Relaxed structures: Ta2NbWMo2

Films of Ta2NbWMo2 with (010) faces were cut to different thicknesses. Each has the bulk's composition, and bare surfaces. Indices refer to the conventional cell of the ordered crystal (Cmm2). The in-plane lattice was held at the bulk's, and all atoms relaxed.

The (010) surface of Ta2NbWMo2 (Cmm2), 4.6 Å film, relaxed in PBEsol:
12
Lattice="3.2002 0 0 0 13.4198 0 0 0 15.2907" pbc="T T F"
Ta 0 2.253 6.513
Nb 0 6.707 6.498
Ta 0 11.171 6.512
W 1.6 8.932 6.647
Mo 1.6 0.005 6.674
Mo 1.6 4.481 6.662
Mo 0 0.005 8.617
Mo 0 4.481 8.628
W 0 8.932 8.643
Ta 1.6 2.253 8.778
Nb 1.6 6.707 8.793
Ta 1.6 11.171 8.779

The (010) surface of Ta2NbWMo2 (Cmm2), 6.9 Å film, relaxed in PBEsol:
18
Lattice="3.2002 0 0 0 13.4198 0 0 0 17.5813" pbc="T T F"
Ta 0 2.235 6.483
Nb 0 6.695 6.491
Ta 0 11.201 6.482
Mo 1.6 0.012 6.597
Mo 1.6 4.451 6.615
W 1.6 8.956 6.631
Mo 0 0.012 8.791
Ta 1.6 2.231 8.791
Mo 0 4.455 8.791
Nb 1.6 6.685 8.791
W 0 8.954 8.791
Ta 1.6 11.213 8.791
W 1.6 8.956 10.95
Mo 1.6 0.012 10.984
Mo 1.6 4.451 10.966
Ta 0 2.235 11.098
Nb 0 6.695 11.09
Ta 0 11.201 11.099

The (010) surface of Ta2NbWMo2 (Cmm2), 9.2 Å film, relaxed in PBEsol:
24
Lattice="3.2002 0 0 0 13.4198 0 0 0 19.872" pbc="T T F"
Ta 0 2.234 6.485
Nb 0 6.7 6.507
Ta 0 11.196 6.488
Mo 1.6 0.013 6.625
Mo 1.6 4.453 6.645
W 1.6 8.955 6.662
Mo 0 0.011 8.78
Ta 1.6 2.231 8.776
Mo 0 4.454 8.786
Nb 1.6 6.688 8.789
W 0 8.955 8.796
Ta 1.6 11.21 8.778
Mo 1.6 0.011 11.092
Ta 0 2.231 11.096
Mo 1.6 4.454 11.086
Nb 0 6.688 11.083
W 1.6 8.955 11.075
Ta 0 11.21 11.094
Mo 0 0.013 13.247
Mo 0 4.453 13.227
W 0 8.955 13.21
Ta 1.6 2.234 13.387
Nb 1.6 6.7 13.365
Ta 1.6 11.196 13.384
